Relaxed structures: Cu15IrAl16O32

A second Ir atom was put on Cu sites at different distances from the first, in Ir-doped CuAlO2. All runs used one cell of 64 atoms, in which the atoms and the lattice relaxed.

Cu15IrAl16O32 (R-3m), spin-polarized, relaxed in r2SCAN:
{"group": "R-3m", "cell": {"a": 11.376, "c": 17.045}, "sites": [["Al", "3b", 0, 0, 0.5], ["Al", "9d", 0, 0.5, 0.5], ["Al", "18g", 0, 0.2503, 0.5], ["Al", "18h", 0.0841, 0.1682, 0.1699], ["Cu", "9e", 0, 0.5, 0], ["Cu", "18f", 0, 0.2402, 0], ["Cu", "18h", 0.0845, 0.169, 0.6655], ["Ir", "3a", 0, 0, 0], ["O", "6c", 0, 0, 0.1162], ["O", "18h", 0.0012, 0.5006, 0.109], ["O", "18h", 0.0835, 0.1671, 0.5564], ["O", "18h", 0.084, 0.1681, 0.7745], ["O", "36i", 0.0004, 0.2493, 0.1109]]}

Cu15IrAl16O32 (R-3m), spin-polarized, relaxed in PBEsol (doubtful):
{"group": "R-3m", "cell": {"a": 11.39, "c": 16.996}, "sites": [["Al", "3b", 0, 0, 0.5], ["Al", "9d", 0, 0.5, 0.5], ["Al", "18g", 0, 0.2503, 0.5], ["Al", "18h", 0.084, 0.1681, 0.1699], ["Cu", "9e", 0, 0.5, 0], ["Cu", "18f", 0, 0.2375, 0], ["Cu", "18h", 0.0847, 0.1693, 0.6655], ["Ir", "3a", 0, 0, 0], ["O", "6c", 0, 0, 0.1161], ["O", "18h", 0.0013, 0.5006, 0.1087], ["O", "18h", 0.0835, 0.1671, 0.5567], ["O", "18h", 0.0841, 0.1682, 0.774], ["O", "36i", 0.0004, 0.2492, 0.1106]]}

Cu7IrAl8O16 (C2/m), close pair, spin-polarized, relaxed in r2SCAN:
{"group": "C2/m", "cell": {"a": 13.172, "b": 11.335, "c": 8.716, "beta": 101.05}, "sites": [["Al", "4h", 0, 0.126, 0.5], ["Al", "4h", 0, 0.376, 0.5], ["Al", "4i", 0.1239, 0, 0.7506], ["Al", "4i", 0.1304, 0.5, 0.7418], ["Al", "8j", 0.1276, 0.2502, 0.7466], ["Al", "8j", 0.2461, 0.1248, 0.0014], ["Cu", "4g", 0, 0.1362, 0], ["Cu", "4i", 0.1222, 0, 0.2515], ["Cu", "4i", 0.1234, 0.5, 0.2451], ["Cu", "8j", 0.1187, 0.26, 0.2402], ["Cu", "8j", 0.2494, 0.376, 0.4942], ["Ir", "4g", 0, 0.3924, 0], ["O", "4i", 0.0121, 0.5, 0.3608], ["O", "4i", 0.0147, 0, 0.3606], ["O", "4i", 0.229, 0, 0.1425], ["O", "4i", 0.2395, 0.5, 0.1379], ["O", "8j", 0.0133, 0.2512, 0.3595], ["O", "8j", 0.1076, 0.1278, 0.8893], ["O", "8j", 0.1173, 0.3778, 0.8833], ["O", "8j", 0.1399, 0.1245, 0.6101], ["O", "8j", 0.1424, 0.3741, 0.6051], ["O", "8j", 0.2332, 0.2521, 0.1394]]}

Cu7IrAl8O16 (C2/m), close pair, spin-polarized, relaxed in PBEsol:
{"group": "C2/m", "cell": {"a": 13.15, "b": 11.351, "c": 8.711, "beta": 100.84}, "sites": [["Al", "4h", 0, 0.1259, 0.5], ["Al", "4h", 0, 0.3758, 0.5], ["Al", "4i", 0.1239, 0, 0.7507], ["Al", "4i", 0.1306, 0.5, 0.7417], ["Al", "8j", 0.1277, 0.2502, 0.7466], ["Al", "8j", 0.2462, 0.1249, 0.0014], ["Cu", "4g", 0, 0.1374, 0], ["Cu", "4i", 0.1214, 0.5, 0.2413], ["Cu", "4i", 0.1222, 0, 0.2514], ["Cu", "8j", 0.1178, 0.2609, 0.2384], ["Cu", "8j", 0.2494, 0.376, 0.4942], ["Ir", "4g", 0, 0.391, 0], ["O", "4i", 0.0126, 0.5, 0.3603], ["O", "4i", 0.0149, 0, 0.3603], ["O", "4i", 0.2288, 0, 0.1427], ["O", "4i", 0.2387, 0.5, 0.1383], ["O", "8j", 0.0135, 0.2511, 0.3592], ["O", "8j", 0.1075, 0.1278, 0.8895], ["O", "8j", 0.117, 0.3778, 0.8836], ["O", "8j", 0.1403, 0.1244, 0.6097], ["O", "8j", 0.1427, 0.3741, 0.6046], ["O", "8j", 0.233, 0.252, 0.1398]]}

Cu7IrAl8O16 (C2/m), middle pair, spin-polarized, relaxed in r2SCAN:
{"group": "C2/m", "cell": {"a": 13.179, "b": 11.369, "c": 8.703, "beta": 101.21}, "sites": [["Al", "4h", 0, 0.1274, 0.5], ["Al", "4h", 0, 0.3748, 0.5], ["Al", "4i", 0.1211, 0.5, 0.7521], ["Al", "4i", 0.1294, 0, 0.7475], ["Al", "8j", 0.1253, 0.2497, 0.7497], ["Al", "8j", 0.2473, 0.3736, 0.0043], ["Cu", "4g", 0, 0.1153, 0], ["Cu", "4g", 0, 0.3715, 0], ["Cu", "4i", 0.1249, 0.5, 0.2538], ["Cu", "8j", 0.1241, 0.2387, 0.2485], ["Cu", "8j", 0.2467, 0.1214, 0.4893], ["Ir", "4i", 0.1235, 0, 0.244], ["O", "4i", 0.0104, 0, 0.3635], ["O", "4i", 0.0164, 0.5, 0.361], ["O", "4i", 0.2317, 0.5, 0.1436], ["O", "4i", 0.2406, 0, 0.1316], ["O", "8j", 0.0149, 0.2499, 0.3599], ["O", "8j", 0.1079, 0.3736, 0.8913], ["O", "8j", 0.1126, 0.1241, 0.8876], ["O", "8j", 0.139, 0.3758, 0.6122], ["O", "8j", 0.1412, 0.1261, 0.6078], ["O", "8j", 0.2347, 0.2478, 0.14]]}

Cu7IrAl8O16 (C2/m), middle pair, spin-polarized, relaxed in PBEsol (doubtful):
{"group": "C2/m", "cell": {"a": 13.148, "b": 11.387, "c": 8.692, "beta": 101.04}, "sites": [["Al", "4h", 0, 0.1271, 0.5], ["Al", "4h", 0, 0.3748, 0.5], ["Al", "4i", 0.1214, 0.5, 0.7523], ["Al", "4i", 0.1293, 0, 0.7474], ["Al", "8j", 0.1253, 0.2497, 0.7497], ["Al", "8j", 0.2473, 0.3739, 0.0041], ["Cu", "4g", 0, 0.1127, 0], ["Cu", "4g", 0, 0.3711, 0], ["Cu", "4i", 0.1249, 0.5, 0.2538], ["Cu", "8j", 0.1237, 0.237, 0.2475], ["Cu", "8j", 0.245, 0.1197, 0.4861], ["Ir", "4i", 0.1241, 0, 0.2461], ["O", "4i", 0.0095, 0, 0.3626], ["O", "4i", 0.0166, 0.5, 0.3608], ["O", "4i", 0.2315, 0.5, 0.1442], ["O", "4i", 0.2411, 0, 0.1319], ["O", "8j", 0.0151, 0.2499, 0.3595], ["O", "8j", 0.1074, 0.3733, 0.8917], ["O", "8j", 0.1118, 0.1238, 0.8883], ["O", "8j", 0.1396, 0.3758, 0.612], ["O", "8j", 0.1417, 0.1261, 0.6074], ["O", "8j", 0.2346, 0.248, 0.1403]]}

Cu7IrAl8O16 (P2/m), far pair, spin-polarized, relaxed in r2SCAN:
{"group": "P2/m", "cell": {"a": 6.595, "b": 5.674, "c": 8.703, "beta": 101.13}, "sites": [["Al", "1c", 0, 0, 0.5], ["Al", "1d", 0.5, 0, 0], ["Al", "1e", 0.5, 0.5, 0], ["Al", "1f", 0, 0.5, 0.5], ["Al", "4o", 0.2559, 0.2523, 0.746], ["Cu", "1b", 0, 0.5, 0], ["Cu", "1g", 0.5, 0, 0.5], ["Cu", "1h", 0.5, 0.5, 0.5], ["Cu", "4o", 0.2365, 0.243, 0.2398], ["Ir", "1a", 0, 0, 0], ["O", "2m", 0.2302, 0, 0.8845], ["O", "2m", 0.2825, 0, 0.6068], ["O", "2n", 0.2231, 0.5, 0.887], ["O", "2n", 0.2823, 0.5, 0.6067], ["O", "4o", 0.0259, 0.2502, 0.3597], ["O", "4o", 0.4664, 0.2505, 0.1401]]}

Cu7IrAl8O16 (P2/m), far pair, spin-polarized, relaxed in PBEsol (doubtful):
{"group": "P2/m", "cell": {"a": 6.583, "b": 5.673, "c": 8.693, "beta": 100.89}, "sites": [["Al", "1c", 0, 0, 0.5], ["Al", "1d", 0.5, 0, 0], ["Al", "1e", 0.5, 0.5, 0], ["Al", "1f", 0, 0.5, 0.5], ["Al", "4o", 0.256, 0.2517, 0.7465], ["Cu", "1b", 0, 0.5, 0], ["Cu", "1g", 0.5, 0, 0.5], ["Cu", "1h", 0.5, 0.5, 0.5], ["Cu", "4o", 0.2332, 0.2417, 0.2367], ["Ir", "1a", 0, 0, 0], ["O", "2m", 0.2308, 0, 0.8829], ["O", "2m", 0.2831, 0, 0.6059], ["O", "2n", 0.2218, 0.5, 0.888], ["O", "2n", 0.283, 0.5, 0.6068], ["O", "4o", 0.0267, 0.2502, 0.3593], ["O", "4o", 0.4647, 0.2512, 0.1402]]}
